Relaxed structures: Ni4Bi3Sb

The Sb and Bi atoms of Ni4Bi3Sb were arranged in different patterns on the sites that they share. All patterns used one cell of 16 atoms with 8 of these sites, and the atoms and the lattice relaxed.

Ni4Bi3Sb (P-3m1), P-3m1 order with 25% unlike pairs, relaxed in PBEsol (VASP):
{"group": "P-3m1", "cell": {"a": 4.045, "c": 20.737}, "sites": [["Bi", "2d", "1/3", "2/3", 0.3098], ["Bi", "2d", "1/3", "2/3", 0.5635], ["Bi", "2d", "1/3", "2/3", 0.8169], ["Ni", "1a", 0, 0, 0], ["Ni", "1b", 0, 0, 0.5], ["Ni", "2c", 0, 0, 0.1189], ["Ni", "2c", 0, 0, 0.2459], ["Ni", "2c", 0, 0, 0.373], ["Sb", "2d", "1/3", "2/3", 0.0598]]}
